Crystal record: Li2MgTa2O7 (I4/mmm)

Li2MgTa2O7 was built from Li2SrNb2O7 (I4/mmm) by replacing Sr by Mg, then replacing Nb by Ta.

PBE: plane-wave DFT (VASP), gave the structure
SevenNet-l3i5+D3(BJ): machine-learned potential, relaxed for itself
SCAN: meta-GGA DFT (VASP), at the PBE geometry

Computing times, on virtual CPUs of a shared server
Method | k-points | One run
PBE (VASP) | 6×6×6 | 2.5 min on 1 CPU
SCAN (VASP) | 6×6×6 | 3.6 min on 2 CPUs
SevenNet-l3i5+D3(BJ) | n/a | 1.6 s on 1 CPU
One run is the wall time to compute the 12-atom cell from scratch, at fixed geometry with those k-points, plus any analysis of its bands, orbitals and charges, which differs between methods.

A machine-learned potential finds that this structure, once disturbed, distorts and gains at least 146 meV per atom.

The crystal is tetragonal (I4/mmm). Its primitive cell in fractional coordinates:
a, b, c = 3.933, 3.933, 9.624 Å; α, β, γ = 101.79°, 78.21°, 90°
Li 0.75 0.75 0.5
Li 0.25 0.25 0.5
O 0.5965 0.9035 0.807
O 0.0965 0.4035 0.807
O 0.7138 0.2862 0.5723
O 0.9035 0.5965 0.193
O 0.2862 0.7138 0.4277
O 0.5 0.5 0
O 0.4035 0.0965 0.193
Mg 0 0 0
Ta 0.39 0.61 0.22
Ta 0.61 0.39 0.78

Li has 4 O at 2.08 Å; Ta has 6 O at 1.91 to 2.03 Å.

Band gap (eV): PBE gives 2.17, SCAN gives 2.55
Formation energy (eV/atom): PBE gives −2.552, SevenNet-l3i5+D3(BJ) gives −2.569
Volume per atom (Å³): PBE gives 11.87, SevenNet-l3i5+D3(BJ) gives 11.58
Harmonic-mean electron mass (m_e): PBE gives 0.447

In PBE the gap is indirect; the valence edge is mainly O p; the conduction edge is mainly Ta d.

At 0 K, SevenNet-l3i5+D3(BJ) finds it unstable, with imaginary vibration at the zone centre (down to 239i cm⁻¹).